Computed properties of TiSnS3Se (C2/m)

This crystal was modelled from ZrSnS3Se (C2/m; itself made from SnS2 by substitution) by replacing Zr by Ti.

r2SCAN: meta-GGA DFT (our DFT code), gave the structure
PBEsol: plane-wave DFT (our DFT code), relaxed for itself
PET-OMAD-S: machine-learned potential, relaxed for itself
mBEEF: meta-GGA DFT (VASP), at the r2SCAN geometry

Computing times, on virtual CPUs of a shared AMD EPYC server
Method | k-points | One run
r2SCAN (our DFT code) | 5×5×5 | 68 s on 1 CPU
r2SCAN (VASP) | 5×5×5 | not given
PBEsol (our DFT code) | 5×5×5 | 42 s on 1 CPU
rSCAN (VASP) | 5×5×5 | not given
mBEEF (VASP) | 5×5×5 | not given
HSE06 (our DFT code) | 5×5×5 | 71 s on 6 CPUs
PET-OMAD-S | n/a | under 1 s on 1 CPU
One run is the wall time to compute the 12-atom cell from scratch, at fixed geometry with those k-points, plus any analysis of its bands, orbitals and charges, which differs between methods.

The formation energy's elemental references include the S8 molecule. mBEEF is a meta-GGA that was fitted to molecules, solids and adsorption together. mBEEF typically makes a semiconductor's gap 0.5 eV too narrow. The density of states is a broadened average over interpolated bands, and can be 20% or more from the value at the Fermi level itself.

data_TiSnS3Se
_symmetry_space_group_name_H-M 'C2/m'
_symmetry_Int_Tables_number 12
_cell_length_a 12.668
_cell_length_b 7.093
_cell_length_c 7.373
_cell_angle_alpha 90
_cell_angle_beta 124.68
_cell_angle_gamma 90
loop_
_atom_site_label
_atom_site_fract_x
_atom_site_fract_y
_atom_site_fract_z
S1 0.2503 0 0.7273
S2 0.0119 0.2494 0.2623
Se1 0.2605 0 0.258
Ti1 0.25 0.25 0.5
Sn1 0 0 0
Sn2 0 0 0.5

At 0 K, PBEsol finds it unstable, with imaginary vibration at the zone centre (down to 103i cm⁻¹).

Band gap (eV): r2SCAN gives 0.00, PBEsol gives 0.00, mBEEF gives 0.11
Formation energy (eV/atom): r2SCAN gives −0.909, PBEsol gives −0.788, PET-OMAD-S gives −0.795
Volume per atom (Å³): r2SCAN gives 22.70, PBEsol gives 21.82, PET-OMAD-S gives 21.64
Bulk modulus (GPa): PBEsol gives 40, PET-OMAD-S gives 40
Density of states within 0.4 eV of E_F (states/eV per atom): r2SCAN gives 0.15, PBEsol gives 0.27
Shear modulus (GPa): PBEsol gives 22, PET-OMAD-S gives 24

It has no band gap in r2SCAN, and the states at the Fermi level are mainly S p and Se p.